Relaxed structures: AgF2

A uniaxial stress strained AgF2 along [100]. Positive strain is tensile. The atoms and the rest of the lattice relaxed, so that the only stress is the imposed one.

AgF2 (Pbca), relaxed in LDA (CP2K):
{"group": "Pbca", "cell": {"a": 5.154, "b": 5.556, "c": 5.452}, "sites": [["Ag", "4a", 0, 0, 0], ["F", "8c", 0.1809, 0.1901, 0.3665]]}

AgF2 (Pbca), -1% uniaxial strain along [100], relaxed in r2SCAN+D3(BJ) (VASP):
{"group": "Pbca", "cell": {"a": 5.146, "b": 5.658, "c": 5.599}, "sites": [["Ag", "4a", 0, 0, 0], ["F", "8c", 0.1837, 0.1946, 0.3741]]}

AgF2 (Pbca), -1% uniaxial strain along [100], relaxed in rev-vdW-DF2 (VASP):
{"group": "Pbca", "cell": {"a": 5.179, "b": 5.67, "c": 5.723}, "sites": [["Ag", "4a", 0, 0, 0], ["F", "8c", 0.179, 0.1904, 0.3766]]}

AgF2 (Pbca), -1% uniaxial strain along [100], relaxed in LDA (CP2K):
{"group": "Pbca", "cell": {"a": 5.096, "b": 5.58, "c": 5.48}, "sites": [["Ag", "4a", 0, 0, 0], ["F", "8c", 0.1781, 0.19, 0.3663]]}

AgF2 (Pbca), -2% uniaxial strain along [100], relaxed in r2SCAN+D3(BJ) (VASP):
{"group": "Pbca", "cell": {"a": 5.094, "b": 5.679, "c": 5.626}, "sites": [["Ag", "4a", 0, 0, 0], ["F", "8c", 0.1817, 0.1945, 0.3736]]}

AgF2 (Pbca), -2% uniaxial strain along [100], relaxed in rev-vdW-DF2 (VASP):
{"group": "Pbca", "cell": {"a": 5.127, "b": 5.69, "c": 5.754}, "sites": [["Ag", "4a", 0, 0, 0], ["F", "8c", 0.1772, 0.1906, 0.3759]]}

AgF2 (Pbca), -2% uniaxial strain along [100], relaxed in LDA (CP2K):
{"group": "Pbca", "cell": {"a": 5.044, "b": 5.605, "c": 5.508}, "sites": [["Ag", "4a", 0, 0, 0], ["F", "8c", 0.1767, 0.1905, 0.3663]]}

AgF2 (Pbca), -3% uniaxial strain along [100], relaxed in r2SCAN+D3(BJ) (VASP) (doubtful):
{"group": "Pbca", "cell": {"a": 5.042, "b": 5.699, "c": 5.655}, "sites": [["Ag", "4a", 0, 0, 0], ["F", "8c", 0.1794, 0.1943, 0.3733]]}

AgF2 (Pbca), -3% uniaxial strain along [100], relaxed in rev-vdW-DF2 (VASP):
{"group": "Pbca", "cell": {"a": 5.074, "b": 5.71, "c": 5.786}, "sites": [["Ag", "4a", 0, 0, 0], ["F", "8c", 0.1755, 0.1908, 0.3754]]}

AgF2 (Pbca), -3% uniaxial strain along [100], relaxed in LDA (CP2K):
{"group": "Pbca", "cell": {"a": 4.993, "b": 5.63, "c": 5.536}, "sites": [["Ag", "4a", 0, 0, 0], ["F", "8c", 0.1757, 0.1912, 0.3662]]}

AgF2 (Pbca), -3% uniaxial strain along [100], other dimensions held, relaxed in r2SCAN+D3(BJ) (VASP):
{"group": "Pbca", "cell": {"a": 5.042, "b": 5.638, "c": 5.572}, "sites": [["Ag", "4a", 0, 0, 0], ["F", "8c", 0.1743, 0.1893, 0.3727]]}

AgF2 (Pbca), -3% uniaxial strain along [100], other dimensions held, relaxed in rev-vdW-DF2 (VASP):
{"group": "Pbca", "cell": {"a": 5.074, "b": 5.649, "c": 5.695}, "sites": [["Ag", "4a", 0, 0, 0], ["F", "8c", 0.1705, 0.1856, 0.3742]]}

AgF2 (Pbca), -3% uniaxial strain along [100], other dimensions held, relaxed in LDA (CP2K):
{"group": "Pbca", "cell": {"a": 4.993, "b": 5.557, "c": 5.455}, "sites": [["Ag", "4a", 0, 0, 0], ["F", "8c", 0.1669, 0.1832, 0.3663]]}
